Relaxed structures: AlW8

In AlW8, every Al atom was replaced by Nb, Mo or Ta. Each began in the structure of AlW8, and the atoms and the lattice relaxed within its symmetry.

NbW8 (I4/mmm), relaxed in PBEsol (GPAW):
{"group": "I4/mmm", "cell": {"a": 9.496, "c": 3.166}, "sites": [["Nb", "2a", 0, 0, 0], ["W", "8h", 0.1682, 0.1682, 0.5], ["W", "8i", 0, 0.3341, 0]]}

MoW8 (I4/mmm), relaxed in PBEsol (GPAW):
{"group": "I4/mmm", "cell": {"a": 9.446, "c": 3.158}, "sites": [["Mo", "2a", 0, 0, 0], ["W", "8h", 0.1665, 0.1665, 0.5], ["W", "8i", 0, 0.3332, 0]]}
